Crystal record: La3NiIr2Zn3 (P-62m)

La3NiIr2Zn3 was derived from LaIrZn (P-62m) by replacing 33.3% of the Ir by Ni in an ordered pattern.

Method
The geometry is from r2SCAN (VASP, 450 eV cutoff) under symmetry constraints. Single-point runs followed with the hybrid HSE06 (VASP). Values from PBEsol (VASP) and the machine-learned potential PET-OMat-S follow a separate relaxation.

Computing times, on virtual CPUs of a shared Intel Xeon server
Method | k-points | One run
r2SCAN (VASP) | 5×5×8 | not given
PBEsol (VASP) | 5×5×8 | not given
LAK (VASP) | 5×5×8 | not given
MS-B86bl (VASP) | 5×5×8 | not given
HSE06 (VASP) | 6×6×8 | not given
PET-OMat-S | n/a | under 1 s on 1 CPU
PBEsol+DMFT (w2dynamics) | 8×6×6 | 6.9 min on 8 CPUs
One run is the wall time to compute the 9-atom cell from scratch, at fixed geometry with those k-points, plus any analysis of its bands, orbitals and charges, which differs between methods. HSE06 (VASP) takes its exact exchange from every second k-point along each axis. DMFT's k-points and times are for primitive cells, which can have fewer atoms, and one run covers its bands and all the iterations of its loop.

The properties listed below are for a state with no moment on Ni. HSE06 tends to make a metal's bands too wide and its moments too large, so a GGA is often nearer to measurement. The density of states is a broadened average over interpolated bands, and can be 20% or more from the value at the Fermi level itself.

Structure
data_La3NiIr2Zn3
_symmetry_space_group_name_H-M 'P-62m'
_symmetry_Int_Tables_number 189
_cell_length_a 7.329
_cell_length_b 7.329
_cell_length_c 3.968
_cell_angle_alpha 90
_cell_angle_beta 90
_cell_angle_gamma 120
loop_
_atom_site_label
_atom_site_fract_x
_atom_site_fract_y
_atom_site_fract_z
Zn1 0 0.2222 0.5
La1 0 0.582 0
Ni1 0 0 0
Ir1 0.3333 0.6667 0.5

Properties
Property | r2SCAN | HSE06 | PBEsol | PET-OMat-S
Formation energy (eV/atom) | −0.594 | n/a | −0.517 | −0.576
Volume per atom (Å³) | 20.51 | n/a | 19.80 | 20.88
Bulk modulus (GPa) | n/a | n/a | n/a | 85
Density of states within 0.4 eV of E_F (states/eV per atom) | 0.55 | 0.45 | 0.57 | n/a

It has no band gap in r2SCAN. It has none in HSE06 either. Dynamical mean-field theory (PBEsol+DMFT in w2dynamics; U = 8.5 eV and J = 0.93 eV on Ni d; no 4f states) describes the paramagnet at 600 K. Such results depend on U and J. The paramagnet is a Fermi liquid. It has a mass enhancement of 1.0 and no large unscreened d moment.

Stability
At 0 K, PET-OMat-S finds no imaginary vibration in a supercell of 18 atoms. Its r2SCAN energy of mixing from LaIrZn and LaNiZn in the P-62m structure is −16 meV/atom.